Relaxed structures: MnPtAs

In MnPtAs, the spins of the Mn atoms were started parallel, alternating in sign from one plane of Mn to the next, or absent. Indices refer to the conventional cell of the ordered crystal (P-62m). The atoms, the lattice and the sizes of the moments relaxed in each state.

MnPtAs (P-62m), spins alternating (0001) planes, relaxed in PBE (VASP):
{"group": "P-62m", "cell": {"a": 6.619, "c": 3.85}, "sites": [["As", "1b", 0, 0, 0.5], ["As", "2c", "1/3", "2/3", 0], ["Mn", "3g", 0, 0.6068, 0.5], ["Pt", "3f", 0, 0.2655, 0]]}

MnPtAs (P-62m), no spin, relaxed in PBE (VASP):
{"group": "P-62m", "cell": {"a": 6.404, "c": 3.773}, "sites": [["As", "1b", 0, 0, 0.5], ["As", "2c", "1/3", "2/3", 0], ["Mn", "3g", 0, 0.6111, 0.5], ["Pt", "3f", 0, 0.2707, 0]]}
